Relaxed structures: PtNi3Si5

In PtNi3Si5, one Si atom in 20 (site 5 of 5) was replaced by Ga or In. All runs used one cell of 36 atoms, in which the atoms and the lattice relaxed.

PtNi3Si5 (P3m1), relaxed in r2SCAN:
{"group": "P3m1", "cell": {"a": 3.745, "c": 9.89}, "sites": [["Ni", "1a", 0, 0, 0.699], ["Ni", "1b", "1/3", "2/3", 0.3103], ["Ni", "1c", "2/3", "1/3", 0.9998], ["Pt", "1b", "1/3", "2/3", 0.5623], ["Si", "1a", 0, 0, 0.4312], ["Si", "1a", 0, 0, 0.9219], ["Si", "1b", "1/3", "2/3", 0.0824], ["Si", "1c", "2/3", "1/3", 0.2367], ["Si", "1c", "2/3", "1/3", 0.7564]]}

PtNi3Si5 (P3m1), relaxed in PBEsol:
{"group": "P3m1", "cell": {"a": 3.744, "c": 9.86}, "sites": [["Ni", "1a", 0, 0, 0.6984], ["Ni", "1b", "1/3", "2/3", 0.9992], ["Ni", "1c", "2/3", "1/3", 0.3109], ["Pt", "1c", "2/3", "1/3", 0.5631], ["Si", "1a", 0, 0, 0.4332], ["Si", "1a", 0, 0, 0.9218], ["Si", "1b", "1/3", "2/3", 0.2374], ["Si", "1b", "1/3", "2/3", 0.7538], ["Si", "1c", "2/3", "1/3", 0.0822]]}

PtNi3Si5 (P3m1), relaxed in r2SCAN+SOC:
{"group": "P3m1", "cell": {"a": 3.746, "c": 9.879}, "sites": [["Ni", "1a", 0, 0, 0.6986], ["Ni", "1b", "1/3", "2/3", 0.9997], ["Ni", "1c", "2/3", "1/3", 0.3106], ["Pt", "1c", "2/3", "1/3", 0.5627], ["Si", "1a", 0, 0, 0.4314], ["Si", "1a", 0, 0, 0.9219], ["Si", "1b", "1/3", "2/3", 0.2366], ["Si", "1b", "1/3", "2/3", 0.7561], ["Si", "1c", "2/3", "1/3", 0.0825]]}

PtNi3Si5 (P3m1), relaxed in HSE06:
{"group": "P3m1", "cell": {"a": 3.737, "c": 9.879}, "sites": [["Ni", "1a", 0, 0, 0.7004], ["Ni", "1b", "1/3", "2/3", 0.3094], ["Ni", "1c", "2/3", "1/3", 0.9994], ["Pt", "1b", "1/3", "2/3", 0.5622], ["Si", "1a", 0, 0, 0.4323], ["Si", "1a", 0, 0, 0.923], ["Si", "1b", "1/3", "2/3", 0.0821], ["Si", "1c", "2/3", "1/3", 0.237], ["Si", "1c", "2/3", "1/3", 0.7543]]}

PtNi3Si5 (P3m1), relaxed in HISS:
{"group": "P3m1", "cell": {"a": 3.718, "c": 9.826}, "sites": [["Ni", "1a", 0, 0, 0.0004], ["Ni", "1b", "1/3", "2/3", 0.2989], ["Ni", "1c", "2/3", "1/3", 0.6909], ["Pt", "1c", "2/3", "1/3", 0.4376], ["Si", "1a", 0, 0, 0.2455], ["Si", "1a", 0, 0, 0.763], ["Si", "1b", "1/3", "2/3", 0.0763], ["Si", "1b", "1/3", "2/3", 0.5693], ["Si", "1c", "2/3", "1/3", 0.9181]]}

Ga substituting for Si (site 5 of 5) in PtNi3Si5 (P3m1), 1 in 20, relaxed in r2SCAN:
{"group": "P3m1", "cell": {"a": 7.516, "c": 9.877}, "sites": [["Ga", "1a", 0, 0, 0.079], ["Ni", "1a", 0, 0, 0.3124], ["Ni", "1b", "1/3", "2/3", 0.0011], ["Ni", "1c", "2/3", "1/3", 0.6865], ["Ni", "3d", 0.1666, 0.3331, 0.6894], ["Ni", "3d", 0.3407, 0.1704, 0.9981], ["Ni", "3d", 0.5004, 0.0007, 0.3002], ["Pt", "1c", "2/3", "1/3", 0.4348], ["Pt", "3d", 0.1698, 0.3396, 0.4372], ["Si", "1a", 0, 0, 0.5699], ["Si", "1b", "1/3", "2/3", 0.2456], ["Si", "1b", "1/3", "2/3", 0.7639], ["Si", "1c", "2/3", "1/3", 0.9146], ["Si", "3d", 0.1666, 0.3332, 0.9178], ["Si", "3d", 0.3317, 0.1658, 0.2443], ["Si", "3d", 0.3336, 0.1668, 0.7629], ["Si", "3d", 0.5003, 0.0005, 0.5708], ["Si", "3d", 0.5003, 0.0006, 0.0769]]}

Ga substituting for Si (site 5 of 5) in PtNi3Si5 (P3m1), 1 in 20, relaxed in PBEsol:
{"group": "P3m1", "cell": {"a": 7.513, "c": 9.847}, "sites": [["Ga", "1a", 0, 0, 0.0793], ["Ni", "1a", 0, 0, 0.3131], ["Ni", "1b", "1/3", "2/3", 0.0017], ["Ni", "1c", "2/3", "1/3", 0.6863], ["Ni", "3d", 0.1665, 0.333, 0.689], ["Ni", "3d", 0.3406, 0.1703, 0.9987], ["Ni", "3d", 0.5005, 0.001, 0.3004], ["Pt", "1c", "2/3", "1/3", 0.4343], ["Pt", "3d", 0.17, 0.3401, 0.4365], ["Si", "1a", 0, 0, 0.5672], ["Si", "1b", "1/3", "2/3", 0.2485], ["Si", "1b", "1/3", "2/3", 0.763], ["Si", "1c", "2/3", "1/3", 0.9151], ["Si", "3d", 0.1665, 0.3331, 0.9182], ["Si", "3d", 0.3313, 0.1656, 0.247], ["Si", "3d", 0.3335, 0.1668, 0.7621], ["Si", "3d", 0.5002, 0.0005, 0.0769], ["Si", "3d", 0.5004, 0.0007, 0.5684]]}

Ga substituting for Si (site 5 of 5) in PtNi3Si5 (P3m1), 1 in 20, relaxed in r2SCAN+SOC:
{"group": "P3m1", "cell": {"a": 7.516, "c": 9.874}, "sites": [["Ga", "1a", 0, 0, 0.0792], ["Ni", "1a", 0, 0, 0.3127], ["Ni", "1b", "1/3", "2/3", 0.0012], ["Ni", "1c", "2/3", "1/3", 0.6864], ["Ni", "3d", 0.1666, 0.3331, 0.6892], ["Ni", "3d", 0.3407, 0.1704, 0.9982], ["Ni", "3d", 0.5003, 0.0007, 0.3005], ["Pt", "1c", "2/3", "1/3", 0.4347], ["Pt", "3d", 0.1698, 0.3396, 0.4371], ["Si", "1a", 0, 0, 0.5688], ["Si", "1b", "1/3", "2/3", 0.2459], ["Si", "1b", "1/3", "2/3", 0.7639], ["Si", "1c", "2/3", "1/3", 0.9147], ["Si", "3d", 0.1666, 0.3332, 0.9178], ["Si", "3d", 0.3317, 0.1659, 0.2447], ["Si", "3d", 0.3336, 0.1668, 0.7629], ["Si", "3d", 0.5003, 0.0006, 0.0771], ["Si", "3d", 0.5003, 0.0006, 0.5698]]}

Ga substituting for Si (site 5 of 5) in PtNi3Si5 (P3m1), 1 in 20, relaxed in HSE06:
{"group": "P3m1", "cell": {"a": 7.509, "c": 9.848}, "sites": [["Ga", "1a", 0, 0, 0.0782], ["Ni", "1a", 0, 0, 0.3122], ["Ni", "1b", "1/3", "2/3", 0.0018], ["Ni", "1c", "2/3", "1/3", 0.6874], ["Ni", "3d", 0.1665, 0.333, 0.6902], ["Ni", "3d", 0.3409, 0.1704, 0.9985], ["Ni", "3d", 0.5007, 0.0014, 0.2977], ["Pt", "1c", "2/3", "1/3", 0.4345], ["Pt", "3d", 0.1707, 0.3413, 0.4367], ["Si", "1a", 0, 0, 0.5687], ["Si", "1b", "1/3", "2/3", 0.2496], ["Si", "1b", "1/3", "2/3", 0.7633], ["Si", "1c", "2/3", "1/3", 0.9151], ["Si", "3d", 0.1666, 0.3333, 0.9183], ["Si", "3d", 0.331, 0.1655, 0.2475], ["Si", "3d", 0.3335, 0.1667, 0.7626], ["Si", "3d", 0.5003, 0.0006, 0.0748], ["Si", "3d", 0.5004, 0.0009, 0.57]]}

Ga substituting for Si (site 5 of 5) in PtNi3Si5 (P3m1), 1 in 20, relaxed in HISS:
{"group": "P3m1", "cell": {"a": 7.47, "c": 9.797}, "sites": [["Ga", "1a", 0, 0, 0.078], ["Ni", "1a", 0, 0, 0.312], ["Ni", "1b", "1/3", "2/3", 0.0015], ["Ni", "1c", "2/3", "1/3", 0.6876], ["Ni", "3d", 0.1664, 0.3328, 0.6904], ["Ni", "3d", 0.3407, 0.1704, 0.9984], ["Ni", "3d", 0.5007, 0.0014, 0.2966], ["Pt", "1c", "2/3", "1/3", 0.4341], ["Pt", "3d", 0.1711, 0.3422, 0.4365], ["Si", "1a", 0, 0, 0.5701], ["Si", "1b", "1/3", "2/3", 0.2493], ["Si", "1b", "1/3", "2/3", 0.7632], ["Si", "1c", "2/3", "1/3", 0.9151], ["Si", "3d", 0.1666, 0.3332, 0.9184], ["Si", "3d", 0.3307, 0.1654, 0.2475], ["Si", "3d", 0.3334, 0.1667, 0.7627], ["Si", "3d", 0.5003, 0.0006, 0.0739], ["Si", "3d", 0.5005, 0.001, 0.5719]]}

In substituting for Si (site 5 of 5) in PtNi3Si5 (P3m1), 1 in 20, relaxed in r2SCAN:
{"group": "P3m1", "cell": {"a": 7.576, "c": 9.879}, "sites": [["In", "1a", 0, 0, 0.0859], ["Ni", "1a", 0, 0, 0.333], ["Ni", "1b", "1/3", "2/3", 0.9998], ["Ni", "1c", "2/3", "1/3", 0.6825], ["Ni", "3d", 0.001, 0.5005, 0.2967], ["Ni", "3d", 0.1661, 0.3322, 0.6883], ["Ni", "3d", 0.3481, 0.1741, 0.9941], ["Pt", "1c", "2/3", "1/3", 0.4301], ["Pt", "3d", 0.1758, 0.3516, 0.4363], ["Si", "1a", 0, 0, 0.5754], ["Si", "1b", "1/3", "2/3", 0.2446], ["Si", "1b", "1/3", "2/3", 0.7612], ["Si", "1c", "2/3", "1/3", 0.9108], ["Si", "3d", 0.1686, 0.3371, 0.9156], ["Si", "3d", 0.3337, 0.1669, 0.2559], ["Si", "3d", 0.3342, 0.1671, 0.7597], ["Si", "3d", 0.5005, 0.0009, 0.0738], ["Si", "3d", 0.5005, 0.0011, 0.5718]]}

In substituting for Si (site 5 of 5) in PtNi3Si5 (P3m1), 1 in 20, relaxed in PBEsol:
{"group": "P3m1", "cell": {"a": 7.568, "c": 9.861}, "sites": [["In", "1a", 0, 0, 0.0864], ["Ni", "1a", 0, 0, 0.3334], ["Ni", "1b", "1/3", "2/3", 0.0006], ["Ni", "1c", "2/3", "1/3", 0.682], ["Ni", "3d", 0.0007, 0.5003, 0.2969], ["Ni", "3d", 0.166, 0.332, 0.688], ["Ni", "3d", 0.348, 0.174, 0.9942], ["Pt", "1c", "2/3", "1/3", 0.4299], ["Pt", "3d", 0.176, 0.3519, 0.4361], ["Si", "1a", 0, 0, 0.5732], ["Si", "1b", "1/3", "2/3", 0.247], ["Si", "1b", "1/3", "2/3", 0.7605], ["Si", "1c", "2/3", "1/3", 0.9107], ["Si", "3d", 0.1685, 0.337, 0.916], ["Si", "3d", 0.3325, 0.1662, 0.259], ["Si", "3d", 0.3342, 0.1671, 0.7588], ["Si", "3d", 0.5005, 0.0009, 0.074], ["Si", "3d", 0.5009, 0.0018, 0.569]]}

In substituting for Si (site 5 of 5) in PtNi3Si5 (P3m1), 1 in 20, relaxed in r2SCAN+SOC:
{"group": "P3m1", "cell": {"a": 7.574, "c": 9.88}, "sites": [["In", "1a", 0, 0, 0.0856], ["Ni", "1a", 0, 0, 0.3322], ["Ni", "1b", "1/3", "2/3", 0], ["Ni", "1c", "2/3", "1/3", 0.6824], ["Ni", "3d", 0.0013, 0.5006, 0.2975], ["Ni", "3d", 0.1661, 0.3323, 0.6882], ["Ni", "3d", 0.3483, 0.1741, 0.9942], ["Pt", "1c", "2/3", "1/3", 0.4302], ["Pt", "3d", 0.1752, 0.3503, 0.4364], ["Si", "1a", 0, 0, 0.5745], ["Si", "1b", "1/3", "2/3", 0.245], ["Si", "1b", "1/3", "2/3", 0.7614], ["Si", "1c", "2/3", "1/3", 0.9106], ["Si", "3d", 0.1686, 0.3373, 0.9156], ["Si", "3d", 0.3341, 0.167, 0.2559], ["Si", "3d", 0.3343, 0.1671, 0.7598], ["Si", "3d", 0.5005, 0.0009, 0.0744], ["Si", "3d", 0.5006, 0.0012, 0.5707]]}
